Relaxed structures: TaWCN

One point defect at a time was put into TaWCN: N-on-C antisite; N vacancy. The perfect cell has 32 atoms. Its lattice was held, and the atoms relaxed.

A neutral N-on-C antisite in TaWCN (Pmm2), 32-atom cell, relaxed in PBEsol (VASP):
{"group": "Fmm2", "cell": {"a": 11.389, "b": 11.684, "c": 10.105}, "sites": [["C", "4a", 0, 0, 0.0815], ["C", "8b", 0.25, 0.25, 0.0811], ["C", "8c", 0, 0.2497, 0.5818], ["C", "8d", 0.2497, 0, 0.5819], ["N", "4a", 0, 0, 0.5831], ["N", "8c", 0, 0.1247, 0.3351], ["N", "8c", 0, 0.1248, 0.8335], ["N", "16e", 0.2499, 0.1248, 0.8345], ["Ta", "8d", 0.1249, 0, 0.2502], ["Ta", "8d", 0.1254, 0, 0.7502], ["Ta", "16e", 0.125, 0.2499, 0.2502], ["W", "16e", 0.125, 0.125, 0.0002], ["W", "16e", 0.1254, 0.1252, 0.5004]]}

A neutral N vacancy in TaWCN (Pmm2), 32-atom cell, relaxed in PBEsol (VASP):
{"group": "Fmm2", "cell": {"a": 11.389, "b": 11.684, "c": 10.105}, "sites": [["C", "8c", 0, 0.124, 0.4585], ["C", "8c", 0, 0.1242, 0.955], ["C", "16e", 0.2497, 0.1257, 0.4566], ["N", "4a", 0, 0, 0.2089], ["N", "8b", 0.25, 0.25, 0.2093], ["N", "8c", 0, 0.2495, 0.7093], ["N", "8d", 0.249, 0, 0.2099], ["Ta", "16e", 0.1246, 0.1251, 0.1255], ["Ta", "16e", 0.1266, 0.1248, 0.6249], ["W", "8d", 0.125, 0, 0.3762], ["W", "8d", 0.1256, 0, 0.8754], ["W", "16e", 0.1246, 0.2495, 0.8751]]}
